Crystal record: Ti5Co3Al2 (P4/mmm)

The starting structure is that of TiCo (Pm-3m), with 2/5 of the Co replaced by Al in one ordered arrangement.

Method
We optimised the atoms and lattice with plane-wave r2SCAN in our DFT code, keeping the symmetry. For comparison we relaxed it with PBEsol (our DFT code) and the machine-learned potential PET-OMat-S.

Computing times, on virtual CPUs of a shared AMD EPYC server
Method | k-points | One run
r2SCAN (our DFT code) | 11×11×2 | 54 s on 2 CPUs
PBEsol (our DFT code) | 11×11×2 | 49 s on 2 CPUs
r2SCAN (our DFT code, second run) | 11×11×2 | 64 s on 1 CPU
PET-OMat-S | n/a | under 1 s on 1 CPU
PBEsol+DMFT (w2dynamics) | 12×12×2 | not given
One run is the wall time to compute the 10-atom cell from scratch, at fixed geometry with those k-points, plus any analysis of its bands, orbitals and charges, which differs between methods. DMFT's k-points and times are for primitive cells, which can have fewer atoms, and one run covers its bands and all the iterations of its loop.

r2SCAN tends to overstate a metal's moments. The spins were started parallel, and another order may lie lower.

Structure
{"space_group": "P4/mmm (No. 123)", "abc_angstrom": [2.975, 2.975, 16.362], "angles": [90, 90, 90], "sites": [["Al", "2h", 0.5, 0.5, 0.1127], ["Ti", "1a", 0, 0, 0], ["Ti", "2g", 0, 0, 0.225], ["Ti", "2g", 0, 0, 0.4085], ["Co", "2h", 0.5, 0.5, 0.3181], ["Co", "1d", 0.5, 0.5, 0.5]]}

Stability
At 0 K, PBEsol finds no imaginary vibration at the zone centre.

Properties
Method | Formation energy (eV/atom) | Spin moment per atom (μB) | Volume per atom (Å³) | Bulk modulus (GPa)
r2SCAN | −0.405 | 0.46 | 14.48 | n/a
PBEsol | −0.399 | 0.15 | 13.99 | 144
PET-OMat-S | −0.384 | n/a | 14.46 | 131

It has no band gap in r2SCAN. In VASP, PBEsol gives a spin moment per atom of 0.09 μB (while in our DFT code it gives 0.15 μB). The hybrid HSE06 in our DFT code has no result, as its electronic state failed the program's own checks. The force field EAM has no result, as it relaxes the parent to another structure. Dynamical mean-field theory (PBEsol+DMFT in w2dynamics; U = 7.3 eV and J = 0.88 eV on Co d; U = 3.7 eV and J = 0.57 eV on Ti d) describes the paramagnet at 600 K. Such results depend on U and J. The paramagnet is a Fermi liquid. It has a mass enhancement of 1.6 and no large unscreened d moment.